Relaxed structures: MgInAl

One point defect at a time was put into MgInAl: Al-on-Mg antisite; Mg-on-Al antisite. The perfect cell has 27 atoms. Its lattice was held, and the atoms relaxed.

MgInAl (I4mm), relaxed in r2SCAN:
{"group": "I4mm", "cell": {"a": 3.134, "c": 12.795}, "sites": [["Al", "2a", 0, 0, 0.6545], ["In", "2a", 0, 0, 0.3189], ["Mg", "2a", 0, 0, 0.9991]]}

MgInAl (I4mm), relaxed in PBEsol:
{"group": "I4mm", "cell": {"a": 3.136, "c": 12.719}, "sites": [["Al", "2a", 0, 0, 0.655], ["In", "2a", 0, 0, 0.3191], ["Mg", "2a", 0, 0, 0.9984]]}

A neutral Al-on-Mg antisite in MgInAl (I4mm), 27-atom cell, relaxed in r2SCAN:
{"group": "I4mm", "cell": {"a": 9.401, "c": 12.795}, "sites": [["Al", "2a", 0, 0, 0.0178], ["Al", "2a", 0, 0, 0.6548], ["Al", "8c", 0.1671, 0.1671, 0.153], ["Al", "8d", 0, 0.3355, 0.6527], ["In", "2a", 0, 0, 0.3177], ["In", "8c", 0.1653, 0.1653, 0.8204], ["In", "8d", 0, 0.3333, 0.3182], ["Mg", "8c", 0.1663, 0.1663, 0.4988], ["Mg", "8d", 0, 0.3286, 0.9974]]}

A neutral Al-on-Mg antisite in MgInAl (I4mm), 27-atom cell, relaxed in PBEsol:
{"group": "I4mm", "cell": {"a": 9.408, "c": 12.719}, "sites": [["Al", "2a", 0, 0, 0.0139], ["Al", "2a", 0, 0, 0.6551], ["Al", "8c", 0.1667, 0.1667, 0.1533], ["Al", "8d", 0, 0.3347, 0.6537], ["In", "2a", 0, 0, 0.3183], ["In", "8c", 0.1653, 0.1653, 0.8205], ["In", "8d", 0, 0.3332, 0.3185], ["Mg", "8c", 0.1664, 0.1664, 0.4982], ["Mg", "8d", 0, 0.3296, 0.997]]}

A neutral Mg-on-Al antisite in MgInAl (I4mm), 27-atom cell, relaxed in r2SCAN:
{"group": "I4mm", "cell": {"a": 9.401, "c": 12.795}, "sites": [["Al", "8c", 0.162, 0.162, 0.1533], ["Al", "8d", 0, 0.338, 0.654], ["In", "2a", 0, 0, 0.3235], ["In", "8c", 0.1701, 0.1701, 0.82], ["In", "8d", 0, 0.3318, 0.3195], ["Mg", "2a", 0, 0, 0.6612], ["Mg", "2a", 0, 0, 0.9928], ["Mg", "8c", 0.1686, 0.1686, 0.499], ["Mg", "8d", 0, 0.3329, 0.9979]]}

A neutral Mg-on-Al antisite in MgInAl (I4mm), 27-atom cell, relaxed in PBEsol:
{"group": "I4mm", "cell": {"a": 9.408, "c": 12.719}, "sites": [["Al", "8c", 0.1628, 0.1628, 0.1537], ["Al", "8d", 0, 0.337, 0.6544], ["In", "2a", 0, 0, 0.323], ["In", "8c", 0.1699, 0.1699, 0.8206], ["In", "8d", 0, 0.3321, 0.3196], ["Mg", "2a", 0, 0, 0.6607], ["Mg", "2a", 0, 0, 0.9931], ["Mg", "8c", 0.1683, 0.1683, 0.4982], ["Mg", "8d", 0, 0.3331, 0.9974]]}
